Crystal record: MgY2NiAg (Cmmm)

The starting structure is that of MgGd2Ni2 (P4/mbm), with Gd replaced by Y and half of the Ni replaced by Ag in one ordered arrangement.

We optimised the atoms and lattice with plane-wave PBEsol in GPAW, keeping the symmetry. For comparison we relaxed it with the machine-learned potential PET-OMat-S.

Computing times, on virtual CPUs of a shared server
Method | k-points | One run
PBEsol (GPAW) | 4×4×9 | 2.7 min on 8 CPUs
r2SCAN (VASP) | 4×4×9 | not given
PET-OMat-S | n/a | under 1 s on 1 CPU
One run is the wall time to compute the 10-atom cell from scratch, at fixed geometry with those k-points, plus any analysis of its bands, orbitals and charges, which differs between methods.

The density of states is a broadened average over interpolated bands, and can be 20% or more from the value at the Fermi level itself. The properties listed below are for a state with no moment on Ni.

Formation energy (eV/atom): PBEsol gives −0.366, PET-OMat-S gives −0.371
Volume per atom (Å³): PBEsol gives 21.47, PET-OMat-S gives 22.48
Bulk modulus (GPa): PET-OMat-S gives 60
Density of states at E_F (states/eV per atom): PBEsol gives 0.69

It has no band gap in PBEsol. With 6×6×12 k-points in place of 4×4×9, PBEsol gives a density of states at E_F of 0.75 states/eV per atom.

At 0 K, PET-OMat-S finds no imaginary vibration in a supercell of 20 atoms.

data_MgY2NiAg
_symmetry_space_group_name_H-M 'Cmmm'
_symmetry_Int_Tables_number 65
_cell_length_a 10.678
_cell_length_b 11.144
_cell_length_c 3.609
_cell_angle_alpha 90
_cell_angle_beta 90
_cell_angle_gamma 90
loop_
_atom_site_label
_atom_site_fract_x
_atom_site_fract_y
_atom_site_fract_z
Mg1 0.25 0.25 0
Ni1 0.1199 0 0
Y1 0.3092 0 0.5
Y2 0 0.1542 0.5
Ag1 0 0.3719 0